Crystal record: Bi2FeScO6 (P4/mmm)

Bi2FeScO6 was built from La2FeAlO6 (P4/mmm; itself made from LaAlO3 by substitution) by replacing Al by Sc, then replacing La by Bi.

The geometry is from PBEsol (VASP, 520 eV cutoff) under symmetry constraints. Values from the machine-learned potential SevenNet-0 follow a separate relaxation.

Computing times, on virtual CPUs of a shared Intel Xeon (Granite Rapids) server
Method | k-points | One run
PBEsol (VASP) | 7×7×4 | not given
HSE06 (our DFT code) | 4×4×2 | 4.7 min on 2 CPUs
SevenNet-0 | n/a | under 1 s on 1 CPU
One run is the wall time to compute the 10-atom cell from scratch, at fixed geometry with those k-points, plus any analysis of its bands, orbitals and charges, which differs between methods.

A machine-learned potential finds that this structure, once disturbed, distorts and gains at least 271 meV per atom. The density of states is a broadened average over interpolated bands, and can be 20% or more from the value at the Fermi level itself. The spins were started parallel, and another order may lie lower.

The crystal is tetragonal (P4/mmm). Its primitive cell in fractional coordinates:
a, b, c = 3.955, 3.955, 7.685 Å; α, β, γ = 90°, 90°, 90°
O 0.5 0 0
O 0 0.5 0
O 0 0 0.2344
O 0.5 0 0.5
O 0 0.5 0.5
O 0 0 0.7656
Sc 0 0 0.5
Fe 0 0 0
Bi 0.5 0.5 0.2416
Bi 0.5 0.5 0.7584

Property | Method and value
Formation energy (eV/atom) | PBEsol gives −1.648
Spin moment per atom (μB) | PBEsol gives 0.25
Volume per atom (Å³) | PBEsol gives 12.02, SevenNet-0 gives 12.93
Density of states at E_F (states/eV per atom) | PBEsol gives 0.50
Highest phonon at Γ (cm⁻¹) | SevenNet-0 gives 699

It has no band gap in PBEsol, and the states at the Fermi level are mainly Fe d. Local-orbital PBE in the program CP2K has no result, as it didn't converge within the allowed steps. r2SCAN in our DFT code has no result, as it didn't converge within the allowed steps.

A sample of this composition has been made, with a cell that fits Ima2 (Khalyavin et al., 2014).

At 0 K, PBEsol in our DFT code finds it unstable, with imaginary vibration at the zone centre (down to 201i cm⁻¹).